Relaxed structures: SnGe3

In SnGe3, every Sn atom was replaced by Si or Pb. Each began in the structure of SnGe3, and the atoms and the lattice relaxed within its symmetry.

SnGe3 (P3m1), relaxed in rSCAN (VASP):
{"group": "P3m1", "cell": {"a": 4.169, "c": 6.894}, "sites": [["Ge", "1a", 0, 0, 0.9502], ["Ge", "1b", "1/3", "2/3", 0.0635], ["Ge", "1b", "1/3", "2/3", 0.4227], ["Sn", "1a", 0, 0, 0.5636]]}

SnGe3 (P3m1), relaxed in PBE+D3(BJ) (CP2K):
{"group": "P3m1", "cell": {"a": 4.194, "c": 6.941}, "sites": [["Ge", "1a", 0, 0, 0.9502], ["Ge", "1b", "1/3", "2/3", 0.0634], ["Ge", "1b", "1/3", "2/3", 0.4224], ["Sn", "1a", 0, 0, 0.564]]}

SiGe3 (P3m1), relaxed in LDA (GPAW):
{"group": "P3m1", "cell": {"a": 3.922, "c": 6.476}, "sites": [["Ge", "1a", 0, 0, 0.9328], ["Ge", "1b", "1/3", "2/3", 0.0635], ["Ge", "1b", "1/3", "2/3", 0.4413], ["Si", "1a", 0, 0, 0.5624]]}

SiGe3 (P3m1), relaxed in rSCAN (VASP):
{"group": "P3m1", "cell": {"a": 3.956, "c": 6.54}, "sites": [["Ge", "1a", 0, 0, 0.9324], ["Ge", "1b", "1/3", "2/3", 0.0634], ["Ge", "1b", "1/3", "2/3", 0.4415], ["Si", "1a", 0, 0, 0.5627]]}

SiGe3 (P3m1), relaxed in PBE+D3(BJ) (CP2K):
{"group": "P3m1", "cell": {"a": 3.969, "c": 6.561}, "sites": [["Ge", "1a", 0, 0, 0.9319], ["Ge", "1b", "1/3", "2/3", 0.0633], ["Ge", "1b", "1/3", "2/3", 0.4419], ["Si", "1a", 0, 0, 0.5628]]}

PbGe3 (P3m1), relaxed in r2SCAN (VASP):
{"group": "P3m1", "cell": {"a": 4.22, "c": 7.033}, "sites": [["Ge", "1a", 0, 0, 0.9556], ["Ge", "1b", "1/3", "2/3", 0.0634], ["Ge", "1b", "1/3", "2/3", 0.4148], ["Pb", "1a", 0, 0, 0.5663]]}

PbGe3 (P3m1), relaxed in LDA (GPAW):
{"group": "P3m1", "cell": {"a": 4.163, "c": 6.951}, "sites": [["Ge", "1a", 0, 0, 0.9553], ["Ge", "1b", "1/3", "2/3", 0.0624], ["Ge", "1b", "1/3", "2/3", 0.4147], ["Pb", "1a", 0, 0, 0.5675]]}

PbGe3 (P3m1), relaxed in rSCAN (VASP):
{"group": "P3m1", "cell": {"a": 4.231, "c": 7.06}, "sites": [["Ge", "1a", 0, 0, 0.9559], ["Ge", "1b", "1/3", "2/3", 0.0635], ["Ge", "1b", "1/3", "2/3", 0.4142], ["Pb", "1a", 0, 0, 0.5663]]}

PbGe3 (P3m1), relaxed in PBE+D3(BJ) (CP2K):
{"group": "P3m1", "cell": {"a": 4.244, "c": 7.069}, "sites": [["Ge", "1a", 0, 0, 0.9544], ["Ge", "1b", "1/3", "2/3", 0.0635], ["Ge", "1b", "1/3", "2/3", 0.4163], ["Pb", "1a", 0, 0, 0.5659]]}

PbGe3 (P3m1), held on the lattice of SnGe3, relaxed in r2SCAN (VASP):
{"group": "P3m1", "cell": {"a": 4.162, "c": 6.881}, "sites": [["Ge", "1a", 0, 0, 0.9564], ["Ge", "1b", "1/3", "2/3", 0.0618], ["Ge", "1b", "1/3", "2/3", 0.4149], ["Pb", "1a", 0, 0, 0.5669]]}

PbGe3 (P3m1), held on the lattice of SnGe3, relaxed in LDA (GPAW):
{"group": "P3m1", "cell": {"a": 4.113, "c": 6.806}, "sites": [["Ge", "1a", 0, 0, 0.9562], ["Ge", "1b", "1/3", "2/3", 0.0609], ["Ge", "1b", "1/3", "2/3", 0.415], ["Pb", "1a", 0, 0, 0.5679]]}

PbGe3 (P3m1), held on the lattice of SnGe3, relaxed in rSCAN (VASP):
{"group": "P3m1", "cell": {"a": 4.169, "c": 6.894}, "sites": [["Ge", "1a", 0, 0, 0.9567], ["Ge", "1b", "1/3", "2/3", 0.0619], ["Ge", "1b", "1/3", "2/3", 0.4146], ["Pb", "1a", 0, 0, 0.5669]]}

PbGe3 (P3m1), held on the lattice of SnGe3, relaxed in PBE+D3(BJ) (CP2K):
{"group": "P3m1", "cell": {"a": 4.194, "c": 6.941}, "sites": [["Ge", "1a", 0, 0, 0.9551], ["Ge", "1b", "1/3", "2/3", 0.0621], ["Ge", "1b", "1/3", "2/3", 0.4164], ["Pb", "1a", 0, 0, 0.5664]]}
